Relaxed structures: AlBNAs

In AlBNAs, every Al atom was replaced by Ga or In. Each began in the structure of AlBNAs, and the atoms and the lattice relaxed within its symmetry.

GaBNAs (P-6m2), held on the lattice of AlBNAs, relaxed in PBE+D3(BJ):
{"group": "P-6m2", "cell": {"a": 3.249, "c": 6.527}, "sites": [["As", "1c", "1/3", "2/3", 0], ["B", "1a", 0, 0, 0], ["Ga", "1b", 0, 0, 0.5], ["N", "1f", "2/3", "1/3", 0.5]]}
